Relaxed structures: Mg2Sn2PAs3

In Mg2Sn2PAs3, one Sn atom in 8 was replaced by Ga, Pb or Bi. All runs used one cell of 32 atoms, in which the atoms and the lattice relaxed.

Mg2Sn2PAs3 (C2), relaxed in PBEsol:
{"group": "C2", "cell": {"a": 13.182, "b": 6.064, "c": 6.015, "beta": 116.89}, "sites": [["As", "2a", 0, 0.2594, 0], ["As", "4c", 0.2498, 0.7597, 0.2462], ["Mg", "4c", 0.1204, 0.0009, 0.8613], ["P", "2b", 0, 0.7495, 0.5], ["Sn", "4c", 0.1244, 0.5119, 0.3778]]}

Ga substituting for Sn in Mg2Sn2PAs3 (C2), 1 in 8, relaxed in r2SCAN:
32
Lattice="-2.7047 6.027 5.3567 -2.6934 -6.0241 5.3591 13.1766 -0.0122 0.0068" pbc="T T T"
Mg 11.16 0.024 0.752
As 2.638 -1.452 1.315
As 9.091 1.476 1.357
Ga 7.173 0.074 2.033
P -1.348 -1.489 2.677
P 5.335 1.445 2.661
Sn 9.817 -2.906 3.34
Sn 3.328 0.081 3.32
Sn 9.829 3.026 3.304
As 7.807 -1.372 3.93
As 1.267 -4.468 4.041
As 1.292 1.563 4.035
Mg -0.716 0.005 4.638
Mg 5.812 3.006 4.61
Mg 5.904 -3.017 4.655
As 10.456 -4.463 5.351
As 3.899 -1.464 5.355
As 10.468 1.538 5.362
As 3.95 4.647 5.461
Mg 1.951 -3.044 6.132
Mg 8.487 -0.041 6.064
Mg 1.978 3.048 6.085
As -0.047 -1.452 6.702
As 6.518 1.563 6.681
Sn -2.077 -2.944 7.381
Sn 4.506 0.064 7.388
Sn -2.086 3.081 7.38
P 9.111 -1.529 8.034
P 2.543 1.52 8.043
Sn 0.597 0.049 8.75
As 5.15 -1.465 9.403
Mg -3.457 0.006 9.973

Ga substituting for Sn in Mg2Sn2PAs3 (C2), 1 in 8, relaxed in PBEsol:
32
Lattice="-2.6939 6.0286 5.3453 -2.6895 -6.0287 5.3477 13.1199 -0.0048 -0.0037" pbc="T T T"
Mg 11.111 0.036 0.752
As 2.631 -1.45 1.302
As 9.042 1.486 1.344
Ga 7.144 0.082 2.025
P 11.773 -1.5 2.665
P 5.312 1.439 2.655
Sn 9.767 -2.901 3.321
Sn 3.306 0.08 3.31
Sn 9.781 3.036 3.289
As 7.763 -1.365 3.913
As 1.254 -4.464 4.038
As 1.28 1.566 4.033
Mg 5.88 -3.02 4.629
Mg -0.722 0.003 4.616
Mg 5.775 3.011 4.582
As 10.404 -4.46 5.327
As 3.879 -1.468 5.339
As 10.414 1.543 5.342
As 3.938 4.659 5.45
Mg 8.448 -0.046 6.048
Mg 1.942 -3.047 6.128
Mg 1.979 3.052 6.072
As -0.049 -1.449 6.679
As 6.49 1.57 6.65
Sn -2.07 -2.948 7.363
Sn 4.485 0.067 7.365
Sn -2.076 3.083 7.361
P 9.064 -1.532 8.008
P 2.525 1.519 8.019
Sn 0.586 0.051 8.727
As 5.113 -1.457 9.386
Mg -3.452 0.003 9.939

Pb substituting for Sn in Mg2Sn2PAs3 (C2), 1 in 8, relaxed in r2SCAN:
32
Lattice="-2.7239 6.0743 5.3872 -2.7222 -6.0728 5.3864 13.2767 -0.0018 -0.0015" pbc="T T T"
Mg 11.321 -0.006 0.731
As 2.645 -1.463 1.351
Pb 7.268 0.066 2.032
P 11.909 -1.532 2.688
P 5.212 1.561 2.704
Sn 9.946 -2.991 3.363
Sn 3.273 0.082 3.365
Sn 9.951 3.131 3.351
As 1.286 -4.498 4.046
As 7.94 -1.51 4.117
As 1.24 1.569 4.055
Mg 5.885 -3.029 4.643
Mg -0.775 0.008 4.633
Mg 5.899 3.042 4.649
As 3.882 4.569 5.324
As -2.696 -4.511 5.396
As 3.911 -1.456 5.387
As 10.545 1.59 5.382
Mg 1.92 -3.015 6.113
Mg 8.583 0.016 6.143
Mg 1.913 3.031 6.123
As 6.634 -4.458 6.701
As -0.099 -1.457 6.694
As 6.557 1.571 6.722
Sn -2.104 -2.963 7.424
Sn 4.535 0.071 7.421
Sn -2.103 3.109 7.423
P -4.063 -1.499 8.097
P 2.553 1.516 8.077
Sn 0.568 0.066 8.711
As 5.189 -1.464 9.436
Mg -3.434 0.008 10.053

Pb substituting for Sn in Mg2Sn2PAs3 (C2), 1 in 8, relaxed in PBEsol:
32
Lattice="-2.7153 6.0736 5.3754 -2.7135 -6.0718 5.3743 13.2296 -0.002 -0.0041" pbc="T T T"
Mg 11.285 -0.01 0.736
As 2.637 -1.459 1.342
Pb 7.248 0.066 2.024
P 11.865 -1.539 2.68
P 5.197 1.552 2.695
Sn 9.911 3.131 3.34
Sn 9.905 -2.991 3.355
Sn 3.257 0.084 3.357
As 1.28 -4.493 4.043
As 7.908 -1.504 4.111
As 1.231 1.573 4.053
Mg 5.858 -3.03 4.621
Mg -0.779 0.007 4.611
Mg 5.873 3.039 4.627
As 3.866 4.567 5.312
As -2.687 -4.511 5.385
As 3.895 -1.456 5.375
As 10.507 1.59 5.367
Mg 1.915 -3.016 6.109
Mg 8.555 0.015 6.136
Mg 1.907 3.028 6.12
As 6.613 -4.454 6.676
As -0.098 -1.452 6.67
As 6.535 1.576 6.698
Sn -2.094 -2.961 7.407
Sn 4.521 0.072 7.403
Sn -2.094 3.109 7.406
P -4.05 -1.502 8.078
P 2.543 1.511 8.059
Sn 0.561 0.066 8.69
As 5.166 -1.46 9.419
Mg -3.425 0.007 10.022

Bi substituting for Sn in Mg2Sn2PAs3 (C2), 1 in 8, relaxed in r2SCAN:
32
Lattice="-2.7263 6.0785 5.3854 -2.7213 -6.0767 5.3859 13.3327 -0.0055 0.0248" pbc="T T T"
Mg 11.384 0.003 0.748
As 2.667 -1.473 1.378
Bi 7.314 0.072 2.062
P 11.948 -1.548 2.704
P 5.186 1.595 2.745
Sn 10.007 -3.034 3.405
Sn 3.262 0.09 3.392
Sn 10.02 3.163 3.368
As 1.322 -4.496 4.046
As 1.215 1.566 4.065
As 7.987 -1.593 4.199
Mg 5.874 -3.033 4.634
Mg -0.807 0.008 4.617
Mg 5.95 3.044 4.677
As 3.905 4.546 5.285
As -2.652 -4.539 5.407
As 3.923 -1.453 5.404
As 10.581 1.596 5.395
Mg 1.924 -3.007 6.125
Mg 1.929 3.025 6.119
Mg 8.636 -0.002 6.178
As 6.733 -4.388 6.679
As -0.106 -1.453 6.67
As 6.604 1.559 6.742
Sn -2.097 -2.966 7.426
Sn 4.572 0.067 7.436
Sn -2.105 3.11 7.42
P -4.033 -1.478 8.119
P 2.578 1.508 8.07
Sn 0.586 0.059 8.687
As 5.237 -1.461 9.454
Mg -3.379 0.006 10.078

Bi substituting for Sn in Mg2Sn2PAs3 (C2), 1 in 8, relaxed in PBEsol:
32
Lattice="-2.7153 6.0782 5.3718 -2.7105 -6.0743 5.3699 13.2822 -0.0053 0.0262" pbc="T T T"
Mg 11.341 0.005 0.759
As 2.66 -1.47 1.371
Bi 7.299 0.071 2.059
P 11.898 -1.553 2.697
P 5.18 1.581 2.738
Sn 9.963 -3.034 3.4
Sn 3.248 0.092 3.384
Sn 9.979 3.167 3.359
As 1.318 -4.487 4.041
As 1.208 1.572 4.062
As 7.946 -1.593 4.198
Mg 5.83 -3.034 4.603
Mg -0.808 0.006 4.593
Mg 5.929 3.042 4.657
As 3.894 4.55 5.276
As -2.639 -4.54 5.394
As 3.903 -1.45 5.393
As 10.54 1.597 5.38
Mg 1.921 -3.01 6.123
Mg 1.929 3.026 6.111
Mg 8.607 -0.003 6.17
As 6.707 -4.373 6.648
As -0.102 -1.448 6.644
As 6.585 1.564 6.72
Sn -2.085 -2.962 7.405
Sn 4.562 0.07 7.417
Sn -2.096 3.111 7.399
P 2.569 1.501 8.043
P -4.015 -1.478 8.098
Sn 0.581 0.061 8.662
As 5.217 -1.452 9.438
Mg -3.362 0.006 10.044
